Orthorhombic Sr2PtZn from first principles

The starting structure is a calculated one from the Alexandria database (agm003186690).

How was it computed?
r2SCAN: meta-GGA DFT (our DFT code), gave the structure
HSE06: hybrid DFT (our DFT code), relaxed for itself

Computing times, on virtual CPUs of a shared AMD EPYC server
Method | k-points | One run
r2SCAN (our DFT code) | 9×9×9 | 1.8 min on 1 CPU
rMS-RPBEl (VASP) | 9×9×9 | not given
r2SCAN+SOC (our DFT code) | 9×9×9 | 3.6 min on 2 CPUs
HSE06 (our DFT code) | 7×7×7 | 79 s on 4 CPUs
One run is the wall time to compute the 4-atom cell from scratch, at fixed geometry with those k-points, plus any analysis of its bands, orbitals and charges, which differs between methods.

The plasma energy is the unscreened one, from the bands' slopes on the Fermi surface, which was sampled on a fine grid of its own, and not on the k-mesh. It is not the plasmon's energy, which is shifted by transitions between bands. Among metals that have been measured, Drude fits to optical data mostly come within 10% of such values for simple and noble metals. They are up to about 40% lower for transition metals and their compounds, and lower still for strongly correlated ones. The mean over directions is a root mean square. Spin-orbit coupling can matter with Pt: in tests on metals with 5d elements, it lowered the plasma energy by 5% typically and 17% at most. The resistivity is only the part that phonons cause in a perfect, ordered crystal, by the Boltzmann equation with harmonic phonons and no thermal expansion. In tests, half of 74 compounds measured 1.1 to 2 times r2SCAN's value, or 1.2 to 2.1 times PBEsol's, in part from their defects. A quarter measured more, carbides often several times as much, and a few about a third less than was computed. Spin-orbit coupling is left out, and can matter with Pt: in tests with Ta, W, Re, Ir and Pt, leaving it out put the resistivity 4 to 36% low. The mean over directions is the inverse of the mean conductivity, and is near a polycrystal's value. HSE06 tends to make a metal's bands too wide and its moments too large, so a GGA is often nearer to measurement.

Where are the atoms?
The crystal is orthorhombic (Amm2). Its primitive cell in extended XYZ format, in Å:
4
Lattice="4.4542 0 0 0 2.257 5.6855 0 -2.257 5.6855" pbc="T T T"
Zn 2.227 0 4.686
Sr 0 0 11.37
Sr 2.227 0 8.154
Pt 0 0 3.423

What does the calculation predict?
Formation energy (eV/atom): r2SCAN gives −0.636, HSE06 gives −0.602
Volume per atom (Å³): r2SCAN gives 28.58, HSE06 gives 29.33
Resistivity from phonons at 300 K (mean over directions), in μΩ cm: r2SCAN gives 21.0
Drude plasma energy (mean over directions), in eV: r2SCAN gives 3.75

It has no band gap in r2SCAN. It has none in HSE06 either. LDA in the program Quantum ESPRESSO disagrees on the volume per atom, giving 26.19 Å³.

What is known of its stability?
At 0 K, r2SCAN finds no imaginary vibration in a supercell of 108 atoms.